Relaxed structures: SO2

In SO2, every O atom was replaced by Se or Te. Each began in the structure of SO2, and the atoms and the lattice relaxed within its symmetry.

SO2 (Aea2), relaxed in rev-vdW-DF2 (VASP):
{"group": "Aea2", "cell": {"a": 5.936, "b": 5.786, "c": 6.033}, "sites": [["O", "8b", 0.1419, 0.3444, 0.3789], ["S", "4a", 0, 0, 0.0063]]}
